LaMo2Si2C (P4/mmm)

The starting structure is a calculated one, made by putting other elements into a structure from the Materials Project or the Crystallography Open Database and relaxing it with the learned potential PET-OMat.

r2SCAN: meta-GGA DFT (our DFT code), gave the structure
HSE06: hybrid DFT (our DFT code), relaxed for itself

Computing times, on virtual CPUs of a shared AMD EPYC server
Method | k-points | One run
r2SCAN (our DFT code) | 8×8×6 | 29 s on 1 CPU
r2SCAN+SOC (our DFT code) | 8×8×6 | 1.9 min on 4 CPUs
OFR2 (VASP) | 8×8×6 | not given
HSE06 (our DFT code) | 7×7×5 | 38 s on 2 CPUs
PBEsol+DMFT (w2dynamics) | 12×12×8 | not given
One run is the wall time to compute the 6-atom cell from scratch, at fixed geometry with those k-points, plus any analysis of its bands, orbitals and charges, which differs between methods. DMFT's k-points and times are for primitive cells, which can have fewer atoms, and one run covers its bands and all the iterations of its loop.

The formation energy's elemental references include diamond-cubic C. The plasma energy is the unscreened one, from the bands' slopes on the Fermi surface, which was sampled on a fine grid of its own, and not on the k-mesh. It is not the plasmon's energy, which is shifted by transitions between bands. Among metals that have been measured, Drude fits to optical data mostly come within 10% of such values for simple and noble metals. They are up to about 40% lower for transition metals and their compounds, and lower still for strongly correlated ones. The mean over directions is a root mean square. The resistivity is only the part that phonons cause in a perfect, ordered crystal, by the Boltzmann equation with harmonic phonons and no thermal expansion. In tests, half of 74 compounds measured 1.1 to 2 times r2SCAN's value, or 1.2 to 2.1 times PBEsol's, in part from their defects. A quarter measured more, carbides often several times as much, and a few about a third less than was computed. The mean over directions is the inverse of the mean conductivity, and is near a polycrystal's value. HSE06 tends to make a metal's bands too wide and its moments too large, so a GGA is often nearer to measurement.

The crystal is tetragonal (P4/mmm). Its primitive cell in extended XYZ format, in Å:
6
Lattice="4.2364 0 0 0 4.2364 0 0 0 5.4788" pbc="T T T"
C 0 0 2.739
Si 2.118 2.118 1.233
Si 2.118 2.118 4.245
Mo 0 2.118 2.739
Mo 2.118 0 2.739
La 0 0 0

Property | r2SCAN | HSE06
Formation energy (eV/atom) | −0.533 | −0.531
Volume per atom (Å³) | 16.39 | 16.13
Resistivity from phonons at 300 K (mean over directions), in μΩ cm | 51.4 | n/a
Drude plasma energy (mean over directions), in eV | 3.78 | n/a

It has no band gap in r2SCAN, and the states at the Fermi level are mainly Mo d. It has none in HSE06 either. PBEsol in our DFT code disagrees on the resistivity from phonons at 300 K (mean over directions), giving 37.8 μΩ cm. Dynamical mean-field theory (PBEsol+DMFT in w2dynamics; U = 3.2 eV and J = 0.53 eV on Mo d; no 4f states) describes the paramagnet at 600 K. Such results depend on U and J. The paramagnet is a Fermi liquid. It has a mass enhancement of 1.1 and no large unscreened d moment.

At 0 K, r2SCAN finds no imaginary vibration in a supercell of 108 atoms.